Relaxed structures: CsNaMoCl6

Biaxial strain was applied to CsNaMoCl6 in the (0001) plane. Positive strain is tensile. Indices refer to the conventional cell of the ordered crystal (P312). The atoms and the rest of the lattice relaxed, so that the only stress is the imposed one.

CsNaMoCl6 (P312), spin-polarized, relaxed in r2SCAN:
{"group": "P312", "cell": {"a": 6.83, "c": 7.624}, "sites": [["Cl", "6l", 0.3855, 0.0435, 0.6821], ["Cs", "1a", 0, 0, 0], ["Mo", "1f", "2/3", "1/3", 0.5], ["Na", "1d", "1/3", "2/3", 0.5]]}

CsNaMoCl6 (P312), spin-polarized, relaxed in PBEsol:
{"group": "P312", "cell": {"a": 6.828, "c": 7.407}, "sites": [["Cl", "6l", 0.3895, 0.0449, 0.6858], ["Cs", "1a", 0, 0, 0], ["Mo", "1f", "2/3", "1/3", 0.5], ["Na", "1d", "1/3", "2/3", 0.5]]}

CsNaMoCl6 (P312), -2.4% biaxial strain in the (0001) plane, spin-polarized, relaxed in r2SCAN:
{"group": "P312", "cell": {"a": 6.666, "c": 7.815}, "sites": [["Cl", "6l", 0.3782, 0.0399, 0.6792], ["Cs", "1a", 0, 0, 0], ["Mo", "1f", "2/3", "1/3", 0.5], ["Na", "1d", "1/3", "2/3", 0.5]]}

CsNaMoCl6 (P312), -2.4% biaxial strain in the (0001) plane, spin-polarized, relaxed in PBEsol:
{"group": "P312", "cell": {"a": 6.664, "c": 7.613}, "sites": [["Cl", "6l", 0.3813, 0.0416, 0.682], ["Cs", "1a", 0, 0, 0], ["Mo", "1f", "2/3", "1/3", 0.5], ["Na", "1d", "1/3", "2/3", 0.5]]}

CsNaMoCl6 (P312), -1.2% biaxial strain in the (0001) plane, spin-polarized, relaxed in r2SCAN:
{"group": "P312", "cell": {"a": 6.748, "c": 7.72}, "sites": [["Cl", "6l", 0.382, 0.0416, 0.6806], ["Cs", "1a", 0, 0, 0], ["Mo", "1f", "2/3", "1/3", 0.5], ["Na", "1d", "1/3", "2/3", 0.5]]}

CsNaMoCl6 (P312), -1.2% biaxial strain in the (0001) plane, spin-polarized, relaxed in PBEsol:
{"group": "P312", "cell": {"a": 6.746, "c": 7.512}, "sites": [["Cl", "6l", 0.3854, 0.0432, 0.6838], ["Cs", "1a", 0, 0, 0], ["Mo", "1f", "2/3", "1/3", 0.5], ["Na", "1d", "1/3", "2/3", 0.5]]}

CsNaMoCl6 (P312), +1.2% biaxial strain in the (0001) plane, spin-polarized, relaxed in r2SCAN:
{"group": "P312", "cell": {"a": 6.912, "c": 7.523}, "sites": [["Cl", "6l", 0.389, 0.0454, 0.6839], ["Cs", "1a", 0, 0, 0], ["Mo", "1f", "2/3", "1/3", 0.5], ["Na", "1d", "1/3", "2/3", 0.5]]}

CsNaMoCl6 (P312), +1.2% biaxial strain in the (0001) plane, spin-polarized, relaxed in PBEsol:
{"group": "P312", "cell": {"a": 6.91, "c": 7.299}, "sites": [["Cl", "6l", 0.3933, 0.0466, 0.688], ["Cs", "1a", 0, 0, 0], ["Mo", "1f", "2/3", "1/3", 0.5], ["Na", "1d", "1/3", "2/3", 0.5]]}

CsNaMoCl6 (P312), +2.4% biaxial strain in the (0001) plane, spin-polarized, relaxed in r2SCAN:
{"group": "P312", "cell": {"a": 6.994, "c": 7.418}, "sites": [["Cl", "6l", 0.3924, 0.0474, 0.6859], ["Cs", "1a", 0, 0, 0], ["Mo", "1f", "2/3", "1/3", 0.5], ["Na", "1d", "1/3", "2/3", 0.5]]}

CsNaMoCl6 (P312), +2.4% biaxial strain in the (0001) plane, spin-polarized, relaxed in PBEsol:
{"group": "P312", "cell": {"a": 6.991, "c": 7.194}, "sites": [["Cl", "6l", 0.3969, 0.0485, 0.6902], ["Cs", "1a", 0, 0, 0], ["Mo", "1f", "2/3", "1/3", 0.5], ["Na", "1d", "1/3", "2/3", 0.5]]}

CsNaMoCl6 (P312), +2.4% biaxial strain in the (0001) plane, other dimensions held, spin-polarized, relaxed in r2SCAN:
{"group": "P312", "cell": {"a": 6.994, "c": 7.622}, "sites": [["Cl", "6l", 0.3913, 0.0481, 0.6812], ["Cs", "1a", 0, 0, 0], ["Mo", "1f", "2/3", "1/3", 0.5], ["Na", "1d", "1/3", "2/3", 0.5]]}

CsNaMoCl6 (P312), +2.4% biaxial strain in the (0001) plane, other dimensions held, spin-polarized, relaxed in PBEsol:
{"group": "P312", "cell": {"a": 6.991, "c": 7.406}, "sites": [["Cl", "6l", 0.3955, 0.0494, 0.6849], ["Cs", "1a", 0, 0, 0], ["Mo", "1f", "2/3", "1/3", 0.5], ["Na", "1d", "1/3", "2/3", 0.5]]}
